Computed properties of MgSb2O6 (P-31m)

This crystal was derived from MgAs2O6 (P-31m; itself a constructed crystal) by replacing As by Sb.

We optimised the atoms and lattice with plane-wave HSE06 in VASP, keeping the symmetry. We then ran RPA@r2SCAN (VASP) on the result. For comparison we relaxed it with r2SCAN (VASP).

Computing times, on virtual CPUs of a shared AMD EPYC server
Method | k-points | One run
HSE06 (VASP) | 3×3×3 | 9.4 min on 2 CPUs
r2SCAN (VASP) | 6×6×5 | 2.2 min on 1 CPU
rSCAN (VASP) | 6×6×5 | 3.6 min on 1 CPU
HSE12 (VASP) | 3×3×3 | 2.7 min on 4 CPUs
RPA@r2SCAN (VASP) | n/a | 42 min on 16 CPUs
HSE06+BSE (VASP) | 8×8×7 | 29 min on 16 CPUs
One run is the wall time to compute the 9-atom cell from scratch, at fixed geometry with those k-points, plus any analysis of its bands, orbitals and charges, which differs between methods. Semilocal runs correct the energies, forces and stresses of HSE06 (VASP) for a coarse k-mesh, and a single run's time leaves them out. The time of a method with +BSE in its name includes its semilocal bands and screening, but not the run whose gap it borrows. The RPA's time for a cell covers about twenty starts of its program, on the primitive cell and several k-meshes, which count as one run.

Spin-orbit coupling is left out of the properties listed below, though the crystal holds Sb. The RPA's numerical error is about 5 meV per atom in a crystal with a clear gap and 15 in one without, or at times three times that, so it doesn't resolve smaller differences. The HSE06 k-mesh is coarse, which can put its gap about 0.1 eV off.

{"space_group": "P-31m (No. 162)", "abc_angstrom": [5.168, 5.168, 4.548], "angles": [90, 90, 120], "sites": [["O", "6k", 0, 0.3511, 0.2663], ["Mg", "1a", 0, 0, 0], ["Sb", "2d", 0.3333, 0.6667, 0.5]]}

Property | HSE06 | r2SCAN | RPA@r2SCAN
Band gap (eV) | 4.24 | 3.01 | n/a
Formation energy (eV/atom) | −1.770 | −1.956 | −1.908
Volume per atom (Å³) | 11.69 | 11.63 | n/a
Bulk modulus (GPa) | 129 | 132 | n/a
Harmonic-mean electron mass (m_e) | n/a | 0.325 | n/a

In HSE06 the gap is indirect; the conduction edge is mainly Sb s and O s. vdW-DF2 typically makes a semiconductor's gap 1.0 eV too narrow. VdW-DF2 in the program VASP disagrees on the band gap, giving 1.50 eV. Excitons were added by the Bethe-Salpeter equation (HSE06+BSE, in VASP), on r2SCAN bands moved rigidly to the gap of HSE06. The equation's k-mesh and limited bands can put its refractive index 5% off, or 10% near the absorption edge. HSE06's gap is often 1 to 3 eV too narrow in a wide-gap crystal, and about 1 eV in a thin film, which puts the excitons too low by as much, and an index up to 15% too high. In HSE06+BSE, the mean refractive index at 589 nm is 1.92.

The measured lattice constant a is 5.116 Å (Nikulin et al., 2017; one of 2 reports), while HSE06 gives 5.168 Å. The measured lattice constant c is 4.538 Å (Nikulin et al., 2017; one of 2 reports), while HSE06 gives 4.548 Å.

At 0 K, PBEsol in the program VASP finds no imaginary vibration at the zone centre.